Relaxed structures: NbMoS2Se2

Biaxial strain was applied to NbMoS2Se2 in the (0001) plane. Positive strain is tensile. The atoms and the rest of the lattice relaxed, so that the only stress is the imposed one.

NbMoS2Se2 (P3m1), -1.6% biaxial strain in the (0001) plane, relaxed in PBE+D3(BJ) (VASP):
{"group": "P3m1", "cell": {"a": 3.234, "c": 12.378}, "sites": [["Mo", "1c", "2/3", "1/3", 0.2608], ["Nb", "1a", 0, 0, 0.7387], ["S", "1a", 0, 0, 0.3833], ["S", "1c", "2/3", "1/3", 0.6123], ["Se", "1a", 0, 0, 0.123], ["Se", "1c", "2/3", "1/3", 0.882]]}

NbMoS2Se2 (P3m1), -0.8% biaxial strain in the (0001) plane, relaxed in PBE+D3(BJ) (VASP):
{"group": "P3m1", "cell": {"a": 3.26, "c": 12.337}, "sites": [["Mo", "1c", "2/3", "1/3", 0.2604], ["Nb", "1a", 0, 0, 0.739], ["S", "1a", 0, 0, 0.3827], ["S", "1c", "2/3", "1/3", 0.6131], ["Se", "1a", 0, 0, 0.1229], ["Se", "1c", "2/3", "1/3", 0.8819]]}

NbMoS2Se2 (P3m1), +0.8% biaxial strain in the (0001) plane, relaxed in PBE+D3(BJ) (VASP):
{"group": "P3m1", "cell": {"a": 3.313, "c": 12.273}, "sites": [["Mo", "1c", "2/3", "1/3", 0.2601], ["Nb", "1a", 0, 0, 0.7391], ["S", "1a", 0, 0, 0.3816], ["S", "1c", "2/3", "1/3", 0.6144], ["Se", "1a", 0, 0, 0.1234], ["Se", "1c", "2/3", "1/3", 0.8813]]}

NbMoS2Se2 (P3m1), +1.6% biaxial strain in the (0001) plane, relaxed in PBE+D3(BJ) (VASP):
{"group": "P3m1", "cell": {"a": 3.339, "c": 12.238}, "sites": [["Mo", "1c", "2/3", "1/3", 0.2599], ["Nb", "1a", 0, 0, 0.7393], ["S", "1a", 0, 0, 0.3811], ["S", "1c", "2/3", "1/3", 0.615], ["Se", "1a", 0, 0, 0.1235], ["Se", "1c", "2/3", "1/3", 0.8812]]}

NbMoS2Se2 (P3m1), +1.6% biaxial strain in the (0001) plane, other dimensions held, relaxed in PBE+D3(BJ) (VASP):
{"group": "P3m1", "cell": {"a": 3.339, "c": 12.303}, "sites": [["Mo", "1c", "2/3", "1/3", 0.2599], ["Nb", "1a", 0, 0, 0.7393], ["S", "1a", 0, 0, 0.3805], ["S", "1c", "2/3", "1/3", 0.6156], ["Se", "1a", 0, 0, 0.1241], ["Se", "1c", "2/3", "1/3", 0.8806]]}
